Relaxed structures from a DFT study of interstitial Zn in BN (P63/mmc)

They can include metastable forms and reference structures, such as a clean host or a free molecule. Learned potentials proposed many of the starting structures, and made any amorphous part.

A periodic cell (B48N48Zn, charge -2), relaxed in HSE06:
97
Lattice="3.7508 -6.4965 6.5286 -7.5016 0 6.5286 -5.001 -8.662 0" pbc="T T T"
B -2.5 -7.262 1.606
N -2.508 -5.816 1.594
B -1.257 -5.09 1.582
N -1.255 -3.639 1.588
B 0 -2.924 1.597
B -3.746 -9.426 1.668
N -3.739 -7.985 1.712
B -3.762 -5.096 1.699
N -3.751 -3.644 1.718
B -2.502 -2.908 1.715
N 0.008 -1.487 1.709
N -5.001 -5.817 1.835
B -4.995 -7.277 1.909
N -2.5 -1.471 1.876
B -1.229 -0.748 1.92
N -6.192 -8.002 2.128
N 1.299 -5.056 4.292
N 0.002 -7.301 4.402
N -1.295 -5.057 4.448
B -3.721 -12.309 4.55
B -1.226 -7.973 4.615
N -4.988 -11.586 4.696
N -2.479 -11.571 4.702
N -2.486 -7.241 4.738
B -2.493 -5.782 4.665
B 0 -5.815 4.724
B -1.257 -3.649 4.653
B -2.485 -10.136 4.782
N -1.239 -9.417 4.761
B -4.985 -10.15 4.857
N -3.736 -9.413 4.853
B -3.726 -7.962 4.872
N -3.748 -5.072 4.86
B -3.741 -3.631 4.902
N -2.494 -2.908 4.863
B -7.488 -10.134 4.973
N -8.741 -9.41 5.042
N -6.233 -9.42 4.983
B -8.735 -7.961 5.019
B -6.231 -7.969 4.988
N -7.482 -7.243 5.046
N -4.98 -7.242 4.978
B -7.488 -5.799 5.006
B -4.987 -5.796 4.964
N -6.238 -5.071 5.014
B -6.245 -3.627 4.981
N -4.993 -2.906 4.978
B -4.994 -1.462 4.993
Zn 0.638 -5.45 6.548
N -9.996 -10.153 8.118
B -8.745 -9.431 8.114
N -8.751 -7.988 8.082
N -6.247 -7.985 8.082
B -7.501 -7.258 8.089
B -4.998 -7.263 8.099
N -7.506 -5.814 8.05
N -4.997 -5.82 8.064
B -6.253 -5.096 8.077
N -6.249 -3.647 8.054
B -4.994 -2.935 8.102
B -7.481 -11.605 8.238
N -7.493 -10.157 8.163
B -6.244 -9.427 8.176
N -3.748 -7.983 8.181
B -3.747 -5.103 8.178
N -3.74 -3.657 8.153
N -5 -10.141 8.296
N -2.498 -10.137 8.335
B -3.747 -9.424 8.269
B -1.252 -9.419 8.314
B -2.501 -7.262 8.304
N -2.509 -5.822 8.337
B -3.735 -13.741 8.374
N -6.241 -12.323 8.419
N -1.257 -7.984 8.392
B -4.977 -11.583 8.489
B -2.51 -11.582 8.481
B -0.016 -7.245 8.546
B -1.25 -5.119 8.539
N -3.739 -12.254 8.692
N -0.035 -5.836 8.802
B -6.262 -7.972 11.132
B -4.987 -5.774 11.081
N -4.998 -7.232 11.2
N -8.729 -13.732 11.281
B -8.736 -12.292 11.317
N -6.238 -9.414 11.325
B -7.492 -14.451 11.442
N -7.489 -11.571 11.44
B -7.491 -10.13 11.353
B -4.994 -10.127 11.446
B -3.757 -7.949 11.383
B -6.241 -12.293 11.523
N -4.992 -11.57 11.541
N -3.745 -9.397 11.458
N -2.496 -7.235 11.467
N -6.242 -13.735 11.558

A periodic cell (B48N48Zn, charge +2), relaxed in DD-RSH-CAM:
97
Lattice="3.7508 -6.4965 6.5286 -7.5016 0 6.5286 -5.001 -8.662 0" pbc="T T T"
N -6.245 -7.947 1.717
N -3.755 -7.947 1.723
B -2.475 -7.209 1.686
N -2.5 -5.778 1.678
B -1.244 -5.06 1.658
B -3.744 -5.049 1.713
N -3.749 -3.613 1.693
N -1.249 -3.613 1.679
B -2.503 -2.9 1.718
B 0.002 -2.918 1.683
N 0 -1.44 1.72
B -3.714 -9.405 1.835
B -4.998 -7.183 1.837
N -5.001 -5.771 1.761
N -2.507 -1.45 1.773
B -1.285 -0.744 1.847
N 1.242 -5.047 4.784
B -6.245 -3.618 4.847
B -3.757 -12.259 4.856
N -5.001 -11.546 4.898
N -2.502 -11.547 4.884
B -7.498 -10.11 4.917
B -5.002 -10.104 4.924
B -2.502 -10.099 4.913
N -8.752 -9.383 4.893
N -6.252 -9.382 4.912
N -3.752 -9.382 4.913
N -1.252 -9.382 4.915
B -8.742 -7.94 4.858
B -6.251 -7.938 4.921
B -3.751 -7.937 4.932
B -1.258 -7.94 4.91
N -7.502 -7.217 4.89
N -5.001 -7.217 4.916
N -2.502 -7.217 4.922
N -0.002 -7.217 4.877
B -7.502 -5.773 4.878
B -5 -5.773 4.917
B -2.503 -5.774 4.921
B -0.014 -5.774 4.851
N -6.252 -5.052 4.889
N -3.752 -5.052 4.925
N -1.252 -5.052 4.9
B -3.745 -3.613 4.916
B -1.251 -3.609 4.91
N -5.001 -2.887 4.886
N -2.499 -2.887 4.923
B -4.977 -1.458 4.872
Zn 3.722 -6.519 6.536
N -5 -10.109 8.147
B -6.249 -9.386 8.149
N -6.251 -7.943 8.148
B -5.002 -7.223 8.142
B -3.775 -13.703 8.206
N -6.253 -12.273 8.152
N -3.75 -12.274 8.187
B -7.501 -11.551 8.161
B -5.007 -11.549 8.158
B -2.506 -11.543 8.223
N -7.5 -10.108 8.168
N -2.501 -10.108 8.186
B -8.737 -9.386 8.214
B -3.752 -9.387 8.158
B -1.251 -9.387 8.203
N -8.751 -7.944 8.19
N -3.751 -7.943 8.163
N -1.251 -7.944 8.195
B -7.495 -7.22 8.159
B -2.501 -7.222 8.16
B -0.012 -7.22 8.231
N -7.501 -5.778 8.157
N -5.001 -5.779 8.162
N -2.501 -5.778 8.168
N -0.001 -5.778 8.192
B -6.25 -5.061 8.159
B -3.75 -5.056 8.151
B -1.255 -5.05 8.163
N -6.251 -3.613 8.186
N -3.751 -3.614 8.173
B -4.995 -2.9 8.213
N -9.994 -10.112 8.28
B -7.47 -14.416 11.243
B -3.75 -7.979 11.227
B -5.036 -5.751 11.23
N -6.246 -13.71 11.32
N -3.751 -9.39 11.303
N -4.996 -7.213 11.347
N -8.753 -13.719 11.352
B -6.249 -12.261 11.367
B -8.754 -12.242 11.391
N -7.503 -11.547 11.4
N -5.004 -11.547 11.387
B -7.509 -10.101 11.415
B -5.008 -10.112 11.357
N -6.253 -9.382 11.392
B -6.278 -7.952 11.382
N -2.507 -7.214 11.358

A periodic cell (B48N48Zn, charge +1, net moment 1 μB), relaxed in DD-RSH-CAM:
97
Lattice="3.7508 -6.4965 6.5286 -7.5016 0 6.5286 -5.001 -8.662 0" pbc="T T T"
Zn -0.021 -0.02 0.009
B -1.247 -5.058 1.704
N -3.747 -3.614 1.706
N -1.25 -3.613 1.75
B -2.486 -7.215 1.82
N -5.001 -5.776 1.839
N -2.5 -5.779 1.755
B -3.747 -5.054 1.768
B -2.501 -2.895 1.762
B 0.001 -2.906 1.812
N -2.502 -1.448 1.83
B -3.729 -9.398 1.989
N -6.258 -7.94 1.977
N -3.745 -7.941 1.981
B -5 -7.198 1.998
N 0 -1.453 1.979
B -1.272 -0.736 1.998
N 1.248 -5.05 4.73
B -4.988 -1.451 4.749
B -3.752 -12.268 4.842
N -2.5 -11.549 4.848
B -8.751 -7.939 4.838
N 0 -7.217 4.824
B -0.005 -5.775 4.825
B -6.25 -3.611 4.812
N -5.002 -2.886 4.833
N -4.998 -11.551 4.94
B -7.502 -10.107 4.937
B -2.5 -10.104 4.924
N -8.754 -9.383 4.855
N -1.25 -9.382 4.905
B -1.252 -7.939 4.909
N -7.508 -7.215 4.928
B -7.505 -5.771 4.894
N -1.247 -5.053 4.918
N -6.255 -5.048 4.907
B -3.749 -3.61 4.917
B -1.25 -3.61 4.939
N -2.501 -2.887 4.943
B -5.002 -10.108 4.979
N -6.253 -9.382 4.979
N -3.751 -9.384 4.978
B -6.256 -7.937 4.978
B -3.75 -7.938 4.99
N -5.003 -7.216 4.988
N -2.5 -7.216 4.964
B -5.004 -5.771 4.957
B -2.5 -5.772 4.953
N -3.752 -5.052 4.953
N -6.252 -12.273 8.133
B -7.502 -11.55 8.135
N -5 -10.109 8.12
B -6.252 -9.388 8.12
B -3.748 -9.39 8.116
N -6.253 -7.944 8.108
N -3.749 -7.945 8.087
N -1.244 -7.945 8.15
B -5.002 -7.222 8.083
B -2.497 -7.223 8.098
N -5.002 -5.776 8.096
N -2.499 -5.778 8.097
B -6.252 -5.056 8.149
B -3.751 -5.052 8.096
B -1.251 -5.053 8.14
N -3.754 -3.609 8.135
N -3.751 -12.275 8.241
B -5.003 -11.551 8.158
N -7.505 -10.107 8.154
N -2.497 -10.112 8.166
B -8.748 -9.386 8.245
B -1.247 -9.389 8.182
N -8.753 -7.943 8.244
B -7.5 -7.221 8.162
B -0.002 -7.22 8.243
N -7.503 -5.778 8.168
N 0.001 -5.777 8.225
N -6.253 -3.611 8.227
B -5 -2.892 8.231
B -3.764 -13.709 8.329
B -2.502 -11.55 8.26
N -10 -10.109 8.341
B -7.482 -14.424 11.088
N -8.753 -13.707 11.101
B -3.751 -7.963 11.069
N -5.007 -7.219 11.086
N -2.495 -7.22 11.101
B -5.023 -5.76 11.082
N -3.751 -9.385 11.229
B -6.267 -7.946 11.247
N -6.251 -13.712 11.254
B -8.754 -12.255 11.266
B -6.252 -12.266 11.317
N -7.503 -11.548 11.328
B -5.005 -10.107 11.303
N -6.252 -9.382 11.314
N -5.005 -11.546 11.37
B -7.505 -10.102 11.369

A periodic cell (B48N48Zn), relaxed in DD-RSH-CAM:
97
Lattice="3.7508 -6.4965 6.5286 -7.5016 0 6.5286 -5.001 -8.662 0" pbc="T T T"
B -1.25 -5.051 1.727
N -3.744 -3.611 1.708
N -2.501 -5.774 1.79
B -3.751 -5.054 1.791
N -1.248 -3.607 1.796
B -2.497 -2.885 1.791
B -2.498 -7.215 1.884
N -5.001 -5.776 1.874
B 0.003 -2.892 1.898
N -2.495 -1.441 1.871
B -3.743 -9.388 2.067
N -6.27 -7.927 2.132
N -3.738 -7.931 2.123
B -5.003 -7.207 2.072
B -1.257 -0.725 2.077
N 0.002 -1.465 2.163
N 1.254 -5.054 4.687
B -4.997 -1.443 4.661
B -3.747 -12.276 4.833
N -2.497 -11.554 4.826
N -8.757 -9.381 4.829
B -8.759 -7.937 4.823
N 0.004 -7.216 4.775
B 0.004 -5.774 4.796
B -6.255 -3.603 4.768
N -5.004 -2.883 4.785
B -7.507 -10.104 4.944
B -2.497 -10.109 4.926
N -1.248 -9.382 4.888
B -1.246 -7.937 4.895
N -7.513 -7.213 4.95
B -7.51 -5.769 4.892
N -1.245 -5.054 4.918
N -6.258 -5.044 4.902
B -3.754 -3.604 4.904
N -2.501 -2.886 4.946
N -4.995 -11.556 4.968
B -5 -10.109 5.007
N -6.255 -9.383 5.021
N -3.746 -9.386 5.015
B -6.259 -7.936 5.005
B -3.75 -7.938 5.016
N -5.005 -7.213 5.024
N -2.496 -7.216 4.981
B -5.006 -5.768 4.968
B -2.499 -5.772 4.96
N -3.753 -5.048 4.955
B -1.247 -3.61 4.951
Zn -7.546 -0.096 6.526
N -3.747 -7.94 8.025
B -5.003 -7.216 8.036
B -2.491 -7.219 8.049
N -5.004 -5.768 8.041
N -2.495 -5.772 8.038
N -6.252 -12.269 8.112
B -7.505 -11.544 8.108
B -4.999 -11.549 8.147
N -7.509 -10.101 8.134
N -5 -10.105 8.092
N -2.494 -10.109 8.142
B -6.255 -9.382 8.087
B -3.746 -9.385 8.078
N -6.257 -7.938 8.063
N -1.237 -7.941 8.105
B -7.507 -7.217 8.149
B -1.244 -5.051 8.116
B -6.254 -5.046 8.136
B -3.75 -5.046 8.051
N -3.757 -3.601 8.098
B -1.242 -9.385 8.158
B 0.009 -7.218 8.242
N -7.504 -5.772 8.165
N 0.006 -5.774 8.231
N -6.253 -3.603 8.249
B -5.003 -2.879 8.237
N -3.749 -12.27 8.261
B -2.497 -11.55 8.269
B -8.757 -9.381 8.252
N -8.758 -7.938 8.261
B -3.754 -13.71 8.391
N -10.007 -10.101 8.376
N -8.752 -13.696 10.945
N -5.02 -7.224 10.885
N -2.481 -7.224 10.917
B -7.493 -14.43 10.998
B -3.751 -7.947 10.957
B -5.01 -5.768 10.993
B -6.257 -7.939 11.139
N -6.256 -13.714 11.208
B -8.752 -12.266 11.191
B -5.002 -10.1 11.244
N -6.252 -9.38 11.244
N -3.751 -9.379 11.15
B -6.255 -12.27 11.278
N -7.502 -11.547 11.277
N -5.007 -11.542 11.343
B -7.502 -10.103 11.326

A periodic cell (B48N48Zn, charge -1, net moment 1 μB), relaxed in DD-RSH-CAM:
97
Lattice="3.7508 -6.4965 6.5286 -7.5016 0 6.5286 -5.001 -8.662 0" pbc="T T T"
B -2.499 -7.261 1.62
N -2.506 -5.815 1.61
B -1.255 -5.09 1.584
N -1.254 -3.641 1.608
B 0.001 -2.923 1.609
B -3.748 -9.425 1.672
N -3.744 -7.984 1.71
B -3.758 -5.096 1.705
N -3.749 -3.646 1.728
B -2.501 -2.913 1.726
N 0.004 -1.485 1.712
N -5.002 -5.818 1.822
B -4.996 -7.272 1.88
N -2.502 -1.473 1.886
B -1.234 -0.754 1.909
N -6.21 -7.997 2.086
N 1.296 -5.057 4.283
B -3.725 -12.299 4.53
N 0.004 -7.281 4.463
N -1.278 -5.062 4.495
B 0.009 -5.802 4.625
N -4.986 -11.583 4.686
N -2.484 -11.573 4.694
B -1.231 -7.97 4.655
B -2.492 -5.788 4.699
B -1.252 -3.642 4.668
B -4.985 -10.143 4.846
B -2.487 -10.134 4.781
N -3.736 -9.412 4.843
N -1.24 -9.413 4.771
N -2.486 -7.242 4.754
B -3.732 -7.962 4.868
N -3.744 -5.075 4.865
B -3.74 -3.633 4.901
N -2.49 -2.911 4.862
B -7.489 -10.135 4.962
N -8.741 -9.411 5.029
N -6.234 -9.419 4.965
B -8.74 -7.963 5.015
B -6.234 -7.97 4.986
N -7.485 -7.245 5.038
N -4.984 -7.242 4.964
B -7.49 -5.801 5.005
B -4.989 -5.797 4.951
N -6.24 -5.073 4.998
B -6.244 -3.629 4.968
N -4.992 -2.909 4.968
B -4.993 -1.465 4.982
Zn 0.653 -5.447 6.546
N -9.998 -10.15 8.129
B -8.746 -9.429 8.128
N -8.749 -7.985 8.099
N -6.248 -7.984 8.101
B -7.501 -7.256 8.091
B -4.997 -7.263 8.12
N -7.503 -5.812 8.059
N -4.992 -5.82 8.079
B -6.248 -5.095 8.08
N -6.25 -3.647 8.067
B -4.995 -2.932 8.112
B -7.486 -11.6 8.239
N -7.493 -10.153 8.17
B -6.242 -9.427 8.181
N -3.745 -7.981 8.2
B -3.744 -5.099 8.183
N -3.741 -3.654 8.163
N -4.997 -10.146 8.289
N -2.498 -10.14 8.325
B -3.747 -9.423 8.269
B -1.249 -9.422 8.314
B -2.498 -7.26 8.314
N -2.502 -5.817 8.342
N -6.243 -12.322 8.413
B -2.505 -11.584 8.444
N -1.253 -7.984 8.398
B -3.745 -13.752 8.472
B -4.985 -11.585 8.465
B -1.253 -5.11 8.546
N -3.741 -12.273 8.633
B -0.013 -7.255 8.562
N -0.032 -5.835 8.807
B -4.984 -5.784 11.07
B -6.255 -7.97 11.161
N -4.996 -7.235 11.203
N -8.738 -13.736 11.272
B -8.738 -12.293 11.305
N -6.24 -9.409 11.332
B -7.496 -14.453 11.433
N -7.492 -11.572 11.419
B -7.491 -10.129 11.352
B -4.994 -10.128 11.439
B -3.75 -7.953 11.377
N -6.246 -13.737 11.541
B -6.243 -12.294 11.501
N -4.993 -11.571 11.523
N -3.745 -9.399 11.451
N -2.495 -7.236 11.457

A periodic cell (B48N48Zn, charge -2), relaxed in DD-RSH-CAM:
97
Lattice="3.7508 -6.4965 6.5286 -7.5016 0 6.5286 -5.001 -8.662 0" pbc="T T T"
B -2.499 -7.263 1.612
N -2.509 -5.817 1.603
B -1.257 -5.09 1.595
N -1.254 -3.64 1.602
B 0 -2.924 1.61
B -3.747 -9.426 1.674
N -3.738 -7.986 1.714
B -3.762 -5.096 1.71
N -3.751 -3.644 1.729
B -2.502 -2.909 1.725
N 0.008 -1.488 1.716
N -5.002 -5.818 1.842
B -4.994 -7.278 1.912
N -2.5 -1.471 1.878
B -1.229 -0.747 1.923
N -6.189 -8.003 2.131
N 1.298 -5.057 4.316
N 0.001 -7.303 4.399
N -1.298 -5.056 4.445
B -3.721 -12.309 4.558
B -1.226 -7.974 4.611
N -4.988 -11.586 4.693
N -2.479 -11.571 4.7
N -2.485 -7.241 4.73
B -2.494 -5.781 4.662
B -0.009 -5.819 4.724
B -1.258 -3.65 4.651
B -4.985 -10.148 4.846
B -2.484 -10.136 4.775
N -3.735 -9.413 4.841
N -1.239 -9.418 4.754
B -3.725 -7.961 4.861
N -3.749 -5.071 4.857
B -3.741 -3.631 4.897
N -2.494 -2.908 4.856
B -7.488 -10.133 4.96
N -8.741 -9.409 5.026
N -6.233 -9.42 4.969
B -8.733 -7.96 5.004
B -6.23 -7.969 4.975
N -7.481 -7.242 5.034
N -4.979 -7.241 4.968
B -7.488 -5.798 4.996
B -4.987 -5.795 4.958
N -6.238 -5.07 5.008
B -6.245 -3.627 4.975
N -4.993 -2.906 4.971
B -4.993 -1.462 4.981
Zn 0.638 -5.45 6.548
N -9.997 -10.153 8.125
B -8.745 -9.431 8.12
N -8.751 -7.988 8.088
N -6.247 -7.985 8.093
B -7.502 -7.259 8.1
B -4.998 -7.263 8.115
N -7.507 -5.815 8.062
N -4.998 -5.821 8.082
B -6.255 -5.097 8.091
N -6.249 -3.648 8.07
B -4.995 -2.935 8.113
B -7.482 -11.604 8.242
N -7.494 -10.156 8.168
B -6.244 -9.427 8.182
N -3.749 -7.983 8.196
B -3.748 -5.104 8.19
N -3.741 -3.657 8.163
N -5 -10.141 8.301
N -2.498 -10.137 8.342
B -3.747 -9.424 8.278
B -1.252 -9.419 8.322
B -2.501 -7.262 8.31
N -2.511 -5.822 8.341
B -3.726 -13.736 8.374
N -6.241 -12.322 8.416
N -1.258 -7.985 8.395
B -4.976 -11.583 8.488
B -2.511 -11.58 8.485
B -0.017 -7.245 8.539
B -1.251 -5.119 8.53
N -3.738 -12.251 8.695
N -0.034 -5.834 8.778
B -6.263 -7.972 11.133
B -4.986 -5.774 11.091
N -4.998 -7.233 11.204
N -8.728 -13.732 11.278
B -8.736 -12.292 11.311
B -7.491 -10.13 11.344
N -6.238 -9.414 11.32
B -7.491 -14.45 11.431
N -7.488 -11.571 11.425
B -4.994 -10.128 11.44
B -3.756 -7.949 11.379
N -6.24 -13.735 11.541
B -6.24 -12.292 11.507
N -4.992 -11.57 11.53
N -3.745 -9.397 11.454
N -2.495 -7.235 11.459

A periodic cell (B48N48Zn, charge -1, net moment 1 μB), relaxed in r2SCAN+rVV10 with forces of up to 0.11 eV/Å left:
97
Lattice="3.7508 -6.4965 6.5286 -7.5016 0 6.5286 -5.001 -8.662 0" pbc="T T T"
B -2.501 -7.205 1.725
N -4.992 -5.753 1.74
N -2.492 -5.757 1.69
B -3.743 -5.033 1.704
B -1.24 -5.024 1.706
N -3.741 -3.593 1.705
N -3.747 -7.926 1.902
B -5.006 -7.19 1.929
N -1.237 -3.586 1.874
B -2.503 -2.862 1.892
B -1.239 -0.7 1.928
B -3.733 -9.378 2.032
B 0.026 -2.869 2.006
N -2.529 -1.44 2.045
N -6.253 -7.879 2.081
N -4.956 -10.11 2.286
B -6.256 -3.58 4.642
N -0.006 -7.183 4.681
N 1.246 -5.013 4.722
B -4.995 -1.398 4.687
B -1.246 -7.905 4.844
B -7.498 -5.74 4.841
B 0 -5.741 4.772
N -6.245 -5.022 4.81
N -5.001 -2.851 4.754
B -3.748 -12.241 4.895
N -2.494 -11.519 4.902
N -8.75 -9.347 4.893
N -1.24 -9.35 4.874
B -8.753 -7.905 4.887
N -2.495 -7.183 4.939
B -5.002 -5.744 4.91
B -2.5 -5.738 4.931
N -3.752 -5.016 4.916
N -1.246 -5.022 4.92
B -3.756 -3.569 4.893
N -4.997 -11.526 5.025
B -7.501 -10.068 4.971
B -4.998 -10.076 5.02
B -2.493 -10.073 4.955
N -3.742 -9.351 5.028
N -6.249 -9.35 5.044
B -6.254 -7.907 4.993
B -3.746 -7.907 5
N -7.505 -7.18 4.958
N -4.998 -7.187 4.991
B -1.251 -3.578 4.987
N -2.501 -2.854 4.984
N -4.993 -10.085 8.036
B -6.244 -9.362 8.028
B -3.739 -9.362 8.033
N -6.25 -7.918 8
N -3.741 -7.918 7.981
B -4.993 -7.195 8.007
N -2.488 -5.752 8.04
N -4.995 -5.746 8.003
B -3.74 -5.031 8.041
N -6.241 -12.253 8.109
B -7.491 -11.53 8.097
B -4.991 -11.527 8.115
N -7.496 -10.086 8.09
N -2.488 -10.088 8.066
B -1.238 -9.365 8.135
N -1.239 -7.923 8.127
B -7.499 -7.195 8.075
B -2.488 -7.201 8.053
N -7.494 -5.75 8.127
B -6.24 -5.026 8.135
B -1.231 -5.039 8.13
N -3.743 -3.587 8.109
N -3.744 -12.244 8.214
B -2.49 -11.528 8.184
B -8.746 -9.367 8.188
N -8.75 -7.922 8.157
B 0.008 -7.211 8.332
N 0.013 -5.758 8.268
N -6.237 -3.592 8.311
B -4.988 -2.868 8.261
B -3.737 -13.686 8.38
N -9.986 -10.089 8.353
N -5.032 -7.158 10.746
N -3.741 -9.389 10.941
B -6.256 -7.887 11.001
N -2.456 -7.167 10.973
B -5.018 -5.738 11.025
B -7.485 -14.407 11.13
B -4.986 -10.079 11.099
N -6.243 -9.339 11.129
B -3.747 -7.906 11.097
N -8.753 -13.686 11.152
N -6.248 -13.674 11.317
B -8.75 -12.248 11.322
B -6.248 -12.234 11.324
N -7.5 -11.512 11.339
N -4.997 -11.516 11.286
B -7.487 -10.064 11.306
Zn -4.358 -7.556 13.044
